NiGaGe (P4/nmm)

This crystal was built from NiAlGe (P4/nmm) by replacing Al by Ga.

Method
The geometry is from r2SCAN (our DFT code, 500 eV cutoff) under symmetry constraints. Values from PBEsol (our DFT code) follow a separate relaxation.

Computing times, on virtual CPUs of a shared AMD EPYC server
Method | k-points | One run
r2SCAN (our DFT code) | 10×10×7 | 68 s on 1 CPU
PBEsol (our DFT code) | 10×10×7 | 42 s on 1 CPU
r2SCAN+rVV10 (VASP) | 10×10×7 | not given
HSE06 (our DFT code) | 8×8×6 | 80 s on 4 CPUs
PBEsol+DMFT (w2dynamics) | 12×12×8 | not given
One run is the wall time to compute the 6-atom cell from scratch, at fixed geometry with those k-points, plus any analysis of its bands, orbitals and charges, which differs between methods. DMFT's k-points and times are for primitive cells, which can have fewer atoms, and one run covers its bands and all the iterations of its loop.

The properties listed below are for a state with no moment on Ni. The plasma energy is the unscreened one, from the bands' slopes on the Fermi surface, which was sampled on a fine grid of its own, and not on the k-mesh. It is not the plasmon's energy, which is shifted by transitions between bands. Among metals that have been measured, Drude fits to optical data mostly come within 10% of such values for simple and noble metals. They are up to about 40% lower for transition metals and their compounds, and lower still for strongly correlated ones. The mean over directions is a root mean square. The resistivity is only the part that phonons cause in a perfect, ordered crystal, by the Boltzmann equation with harmonic phonons and no thermal expansion. In tests, half of 74 compounds measured 1.1 to 2 times r2SCAN's value, or 1.2 to 2.1 times PBEsol's, in part from their defects. A quarter measured more, carbides often several times as much, and a few about a third less than was computed. The mean over directions is the inverse of the mean conductivity, and is near a polycrystal's value.

Structure
The crystal is tetragonal (P4/nmm). Its primitive cell in extended XYZ format, in Å:
6
Lattice="3.9889 0 0 0 3.9889 0 0 0 5.4475" pbc="T T T"
Ga 1.994 0 1.516
Ga 0 1.994 3.931
Ni 0 0 0
Ni 1.994 1.994 0
Ge 1.994 0 3.994
Ge 0 1.994 1.454

Stability
At 0 K, r2SCAN finds no imaginary vibration in a supercell of 108 atoms.

Properties
Method | Formation energy (eV/atom) | Volume per atom (Å³) | Resistivity from phonons at 300 K (mean over directions), in μΩ cm | Drude plasma energy (mean over directions), in eV
r2SCAN | −0.208 | 14.45 | 18.2 | 5.60
PBEsol | −0.283 | 14.35 | 18.4 | 5.56

It has no band gap in r2SCAN. It has none in HSE06 either. Dynamical mean-field theory (PBEsol+DMFT in w2dynamics; U = 8.5 eV and J = 0.93 eV on Ni d) describes the paramagnet at 600 K. Such results depend on U and J. The paramagnet is a Fermi liquid. It has a mass enhancement of 1.1 and no large unscreened d moment.